Relaxed structures: ScRhGaAl4

In ScRhGaAl4, every Rh atom was replaced by Pd or Au. Each began in the structure of ScRhGaAl4, and the atoms and the lattice relaxed within its symmetry.

ScRhGaAl4 (P4/mmm), relaxed in revTPSS (VASP):
{"group": "P4/mmm", "cell": {"a": 4.167, "c": 6.698}, "sites": [["Al", "4i", 0, 0.5, 0.2964], ["Ga", "1c", 0.5, 0.5, 0], ["Rh", "1b", 0, 0, 0.5], ["Sc", "1a", 0, 0, 0]]}

ScRhGaAl4 (P4/mmm), relaxed in OFR2 (VASP):
{"group": "P4/mmm", "cell": {"a": 4.166, "c": 6.676}, "sites": [["Al", "4i", 0, 0.5, 0.2966], ["Ga", "1c", 0.5, 0.5, 0], ["Rh", "1b", 0, 0, 0.5], ["Sc", "1a", 0, 0, 0]]}

ScRhGaAl4 (P4/mmm), relaxed in HSEsol+SOC (our DFT code):
{"group": "P4/mmm", "cell": {"a": 4.157, "c": 6.654}, "sites": [["Al", "4i", 0, 0.5, 0.2977], ["Ga", "1c", 0.5, 0.5, 0], ["Rh", "1b", 0, 0, 0.5], ["Sc", "1a", 0, 0, 0]]}

ScPdGaAl4 (P4/mmm), relaxed in PBEsol (our DFT code):
{"group": "P4/mmm", "cell": {"a": 4.206, "c": 6.665}, "sites": [["Al", "4i", 0, 0.5, 0.2902], ["Ga", "1c", 0.5, 0.5, 0], ["Pd", "1b", 0, 0, 0.5], ["Sc", "1a", 0, 0, 0]]}

ScPdGaAl4 (P4/mmm), relaxed in revTPSS (VASP):
{"group": "P4/mmm", "cell": {"a": 4.207, "c": 6.676}, "sites": [["Al", "4i", 0, 0.5, 0.2905], ["Ga", "1c", 0.5, 0.5, 0], ["Pd", "1b", 0, 0, 0.5], ["Sc", "1a", 0, 0, 0]]}

ScPdGaAl4 (P4/mmm), relaxed in HSEsol+SOC (our DFT code):
{"group": "P4/mmm", "cell": {"a": 4.195, "c": 6.648}, "sites": [["Al", "4i", 0, 0.5, 0.2907], ["Ga", "1c", 0.5, 0.5, 0], ["Pd", "1b", 0, 0, 0.5], ["Sc", "1a", 0, 0, 0]]}

ScAuGaAl4 (P4/mmm), relaxed in PBEsol (our DFT code):
{"group": "P4/mmm", "cell": {"a": 4.217, "c": 6.912}, "sites": [["Al", "4i", 0, 0.5, 0.283], ["Au", "1b", 0, 0, 0.5], ["Ga", "1c", 0.5, 0.5, 0], ["Sc", "1a", 0, 0, 0]]}

ScAuGaAl4 (P4/mmm), relaxed in LDA (Quantum ESPRESSO):
{"group": "P4/mmm", "cell": {"a": 4.184, "c": 6.815}, "sites": [["Al", "4i", 0, 0.5, 0.2823], ["Au", "1b", 0, 0, 0.5], ["Ga", "1c", 0.5, 0.5, 0], ["Sc", "1a", 0, 0, 0]]}

ScAuGaAl4 (P4/mmm), relaxed in revTPSS (VASP):
{"group": "P4/mmm", "cell": {"a": 4.209, "c": 6.947}, "sites": [["Al", "4i", 0, 0.5, 0.2836], ["Au", "1b", 0, 0, 0.5], ["Ga", "1c", 0.5, 0.5, 0], ["Sc", "1a", 0, 0, 0]]}

ScAuGaAl4 (P4/mmm), relaxed in OFR2 (VASP):
{"group": "P4/mmm", "cell": {"a": 4.209, "c": 6.919}, "sites": [["Al", "4i", 0, 0.5, 0.2836], ["Au", "1b", 0, 0, 0.5], ["Ga", "1c", 0.5, 0.5, 0], ["Sc", "1a", 0, 0, 0]]}

ScAuGaAl4 (P4/mmm), relaxed in HSE06 (our DFT code):
{"group": "P4/mmm", "cell": {"a": 4.26, "c": 6.864}, "sites": [["Al", "4i", 0, 0.5, 0.2848], ["Au", "1b", 0, 0, 0.5], ["Ga", "1c", 0.5, 0.5, 0], ["Sc", "1a", 0, 0, 0]]}

ScAuGaAl4 (P4/mmm), relaxed in HSEsol+SOC (our DFT code):
{"group": "P4/mmm", "cell": {"a": 4.226, "c": 6.804}, "sites": [["Al", "4i", 0, 0.5, 0.2848], ["Au", "1b", 0, 0, 0.5], ["Ga", "1c", 0.5, 0.5, 0], ["Sc", "1a", 0, 0, 0]]}
